Trigonal GaVCSn from first principles

GaVCSn was derived from GaVCGe (P3m1; itself made from SiC by substitution) by replacing Ge by Sn.

GPAW relaxed the cell in PBE, with GPAW's PBE PAW data sets, plane waves to 550 eV, Gaussian smearing of 0.1 eV. A copy was also relaxed with the machine-learned potential PET-OMat-S.

Computing times, on virtual CPUs of a shared server
Method | k-points | One run
PBE (GPAW) | 13×13×5 | 68 s on 6 CPUs
PET-OMat-S | n/a | 1.6 s on 1 CPU
One run is the wall time to compute the 4-atom cell from scratch, at fixed geometry with those k-points, plus any analysis of its bands, orbitals and charges, which differs between methods.

A machine-learned potential finds that this structure, once disturbed, distorts and gains at least 42 meV per atom. The density of states is a broadened average over interpolated bands, and can be 20% or more from the value at the Fermi level itself. The formation energy's elemental references include diamond-cubic C. The Fermi velocity is from interpolated bands, which at times puts it 10 to 20% too low. The spins were started parallel, and another order may lie lower.

The crystal is trigonal (P3m1). Its primitive cell in JSON:
{"lattice_angstrom": [[3.32, 0.0, 0.0], [-1.66, 2.8752, 0.0], [0.0, 0.0, 7.372]], "species": ["C", "V", "Ga", "Sn"], "fractional": [[0.3333, 0.6667, 0.8645], [0.3333, 0.6667, 0.6189], [0.6667, 0.3333, 0.9448], [0.6667, 0.3333, 0.3218]]}

Property | PBE | PET-OMat-S
Formation energy (eV/atom) | 0.488 | 0.438
Spin moment per atom (μB) | 0.08 | n/a
Volume per atom (Å³) | 17.59 | 17.29
Bulk modulus (GPa) | n/a | 90
Density of states at E_F (states/eV per atom) | 0.60 | n/a
Mean Fermi velocity (10⁵ m/s) | 2.7 | n/a

It has no band gap in PBE, and the states at the Fermi level are mainly V d.

At 0 K, PET-OMat-S finds it unstable, with imaginary vibration in a supercell of 64 atoms (down to 125i cm⁻¹). In PBE it is unstable against its elements.